Crystal record: In3CuO (P4/mbm)

This crystal was modelled from Sc3CuO (P4/mbm) by replacing Sc by In.

Method
The geometry is from r2SCAN (VASP, 520 eV cutoff) under symmetry constraints. Values from PBEsol (VASP), the machine-learned potential MACE-MPA-0 and r2SCAN+D3(BJ) (our DFT code) follow a separate relaxation.

Computing times, on virtual CPUs of a shared AMD EPYC server
Method | k-points | One run
r2SCAN (VASP) | 6×6×8 | not given
PBEsol (VASP) | 6×6×8 | not given
r2SCAN-L (VASP) | 6×6×8 | not given
r2SCAN+D3(BJ) (our DFT code) | 6×6×8 | 42 s on 1 CPU
sX-LDA (VASP) | 3×3×4 | not given
HSE06 (our DFT code) | 6×6×8 | 64 s on 8 CPUs
MACE-MPA-0 | n/a | under 1 s on 1 CPU
One run is the wall time to compute the 10-atom cell from scratch, at fixed geometry with those k-points, plus any analysis of its bands, orbitals and charges, which differs between methods.

A machine-learned potential finds that this structure, once disturbed, distorts and gains at least 226 meV per atom. Optical values are for the mean permittivity over polarisations, from direct transitions, broadened by 0.1 eV or more, and lack excitons, local fields and phonons. They have a k-mesh of their own (10×10×12), which can leave them a few per cent off. Free electrons have Gaussian fillings of 0.2 eV here, and an assumed damping of 0.1 eV. In tests on known metals, the reflectance of orange or red light was typically 5 points off, but up to 30 in coloured ones such as copper and gold. In tests on known crystals, the index and extinction at 193 nm were typically 0.1 off, and at times 0.6.

Properties
Property | r2SCAN | PBEsol | MACE-MPA-0 | r2SCAN+D3(BJ)
Formation energy (eV/atom) | −0.155 | −0.133 | −0.310 | −0.140
Volume per atom (Å³) | 19.41 | 19.02 | 15.85 | 18.93
Reflectance at 589 nm (%) | 67.9 | 68.1 | n/a | n/a
Refractive index at 589 nm | 2.08 | 2.00 | n/a | n/a
Extinction coefficient at 193 nm | 1.67 | 1.70 | n/a | n/a
Bulk modulus (GPa) | n/a | n/a | 98 | n/a

It has no band gap in r2SCAN. It has none in HSE06 either.

Stability
At 0 K, PBEsol in our DFT code finds it unstable against strain.

Structure
The crystal is tetragonal (P4/mbm). Its primitive cell in POSCAR format:
In3CuO
1.0
6.2834 0 0
0 6.2834 0
0 0 4.9152
O In Cu
2 6 2
Direct
0 0 0.5
0.5 0.5 0.5
0 0 0
0.5 0.5 0
0.1604 0.6604 0.5
0.8396 0.3396 0.5
0.3396 0.1604 0.5
0.6604 0.8396 0.5
0 0.5 0
0.5 0 0